Relaxed structures: SrAl3Ga

The Ga and Al atoms of SrAl3Ga were arranged in different patterns on the sites that they share. All patterns used one cell of 10 atoms with 8 of these sites, and the atoms and the lattice relaxed.

SrAl3Ga (F222), relaxed in PBE (VASP):
{"group": "F222", "cell": {"a": 6.335, "b": 6.358, "c": 11.097}, "sites": [["Al", "4d", 0.25, 0.25, 0.75], ["Al", "8g", 0, 0, 0.3822], ["Ga", "4c", 0.25, 0.25, 0.25], ["Sr", "4a", 0, 0, 0]]}
